Relaxed structures: Ag3In4

A uniaxial stress strained Ag3In4 along [001]. Positive strain is tensile. The atoms and the rest of the lattice relaxed, so that the only stress is the imposed one.

Ag3In4 (I4/mmm), unstable to distortion according to a learned potential, relaxed in r2SCAN (our DFT code):
{"group": "I4/mmm", "cell": {"a": 3.356, "c": 27.31}, "sites": [["Ag", "2a", 0, 0, 0], ["Ag", "4e", 0, 0, 0.4434], ["In", "4e", 0, 0, 0.1214], ["In", "4e", 0, 0, 0.2937]]}

Ag3In4 (I4/mmm), unstable to distortion according to a learned potential, relaxed in PBEsol (VASP):
{"group": "I4/mmm", "cell": {"a": 3.34, "c": 26.776}, "sites": [["Ag", "2a", 0, 0, 0], ["Ag", "4e", 0, 0, 0.4435], ["In", "4e", 0, 0, 0.1207], ["In", "4e", 0, 0, 0.2939]]}

Ag3In4 (I4/mmm), unstable to distortion according to a learned potential, relaxed in r2SCAN+D3(BJ)-ATM (our DFT code):
{"group": "I4/mmm", "cell": {"a": 3.333, "c": 27.207}, "sites": [["Ag", "2a", 0, 0, 0], ["Ag", "4e", 0, 0, 0.4431], ["In", "4e", 0, 0, 0.122], ["In", "4e", 0, 0, 0.2936]]}

Ag3In4 (I4/mmm), -1.5% uniaxial strain along [001], relaxed in r2SCAN (our DFT code):
{"group": "I4/mmm", "cell": {"a": 3.379, "c": 26.9}, "sites": [["Ag", "2a", 0, 0, 0], ["Ag", "4e", 0, 0, 0.4434], ["In", "4e", 0, 0, 0.1213], ["In", "4e", 0, 0, 0.2939]]}

Ag3In4 (I4/mmm), -1.5% uniaxial strain along [001], relaxed in PBEsol (VASP):
{"group": "I4/mmm", "cell": {"a": 3.362, "c": 26.402}, "sites": [["Ag", "2a", 0, 0, 0], ["Ag", "4e", 0, 0, 0.4435], ["In", "4e", 0, 0, 0.1206], ["In", "4e", 0, 0, 0.2941]]}

Ag3In4 (I4/mmm), -0.75% uniaxial strain along [001], relaxed in r2SCAN (our DFT code):
{"group": "I4/mmm", "cell": {"a": 3.367, "c": 27.105}, "sites": [["Ag", "2a", 0, 0, 0], ["Ag", "4e", 0, 0, 0.4434], ["In", "4e", 0, 0, 0.1214], ["In", "4e", 0, 0, 0.2938]]}

Ag3In4 (I4/mmm), -0.75% uniaxial strain along [001], relaxed in PBEsol (VASP):
{"group": "I4/mmm", "cell": {"a": 3.351, "c": 26.603}, "sites": [["Ag", "2a", 0, 0, 0], ["Ag", "4e", 0, 0, 0.4435], ["In", "4e", 0, 0, 0.1206], ["In", "4e", 0, 0, 0.294]]}

Ag3In4 (I4/mmm), +0.75% uniaxial strain along [001], relaxed in r2SCAN (our DFT code):
{"group": "I4/mmm", "cell": {"a": 3.345, "c": 27.514}, "sites": [["Ag", "2a", 0, 0, 0], ["Ag", "4e", 0, 0, 0.4433], ["In", "4e", 0, 0, 0.1216], ["In", "4e", 0, 0, 0.2937]]}

Ag3In4 (I4/mmm), +0.75% uniaxial strain along [001], relaxed in PBEsol (VASP):
{"group": "I4/mmm", "cell": {"a": 3.327, "c": 27.005}, "sites": [["Ag", "2a", 0, 0, 0], ["Ag", "4e", 0, 0, 0.4435], ["In", "4e", 0, 0, 0.1209], ["In", "4e", 0, 0, 0.2938]]}

Ag3In4 (I4/mmm), +1.5% uniaxial strain along [001], relaxed in r2SCAN (our DFT code):
{"group": "I4/mmm", "cell": {"a": 3.332, "c": 27.719}, "sites": [["Ag", "2a", 0, 0, 0], ["Ag", "4e", 0, 0, 0.4433], ["In", "4e", 0, 0, 0.1217], ["In", "4e", 0, 0, 0.2938]]}

Ag3In4 (I4/mmm), +1.5% uniaxial strain along [001], relaxed in PBEsol (VASP):
{"group": "I4/mmm", "cell": {"a": 3.316, "c": 27.206}, "sites": [["Ag", "2a", 0, 0, 0], ["Ag", "4e", 0, 0, 0.4435], ["In", "4e", 0, 0, 0.1209], ["In", "4e", 0, 0, 0.2938]]}

Ag3In4 (I4/mmm), +1.5% uniaxial strain along [001], relaxed in r2SCAN+D3(BJ)-ATM (our DFT code):
{"group": "I4/mmm", "cell": {"a": 3.309, "c": 27.617}, "sites": [["Ag", "2a", 0, 0, 0], ["Ag", "4e", 0, 0, 0.4429], ["In", "4e", 0, 0, 0.1222], ["In", "4e", 0, 0, 0.2936]]}

Ag3In4 (I4/mmm), +1.5% uniaxial strain along [001], other dimensions held, relaxed in r2SCAN (our DFT code):
{"group": "I4/mmm", "cell": {"a": 3.356, "c": 27.719}, "sites": [["Ag", "2a", 0, 0, 0], ["Ag", "4e", 0, 0, 0.4437], ["In", "4e", 0, 0, 0.121], ["In", "4e", 0, 0, 0.2941]]}

Ag3In4 (I4/mmm), +1.5% uniaxial strain along [001], other dimensions held, relaxed in PBEsol (VASP):
{"group": "I4/mmm", "cell": {"a": 3.338, "c": 27.206}, "sites": [["Ag", "2a", 0, 0, 0], ["Ag", "4e", 0, 0, 0.4439], ["In", "4e", 0, 0, 0.1203], ["In", "4e", 0, 0, 0.2941]]}
